Relaxed structures: Ni2Ga

In Ni2Ga, every Ni atom was replaced by Ti, Ru or Au. Each began in the structure of Ni2Ga, and the atoms and the lattice relaxed within its symmetry.

Ni2Ga (P63/mmc), unstable to distortion according to a learned potential, relaxed in PBEsol (GPAW):
{"group": "P6_3/mmc", "cell": {"a": 4.002, "c": 4.958}, "sites": [["Ga", "2c", "1/3", "2/3", 0.25], ["Ni", "2a", 0, 0, 0], ["Ni", "2d", "1/3", "2/3", 0.75]]}

Ru2Ga (P63/mmc), held on the lattice of Ni2Ga, relaxed in PBEsol (GPAW):
{"group": "P6_3/mmc", "cell": {"a": 4.002, "c": 4.958}, "sites": [["Ga", "2c", "1/3", "2/3", 0.25], ["Ru", "2a", 0, 0, 0], ["Ru", "2d", "1/3", "2/3", 0.75]]}
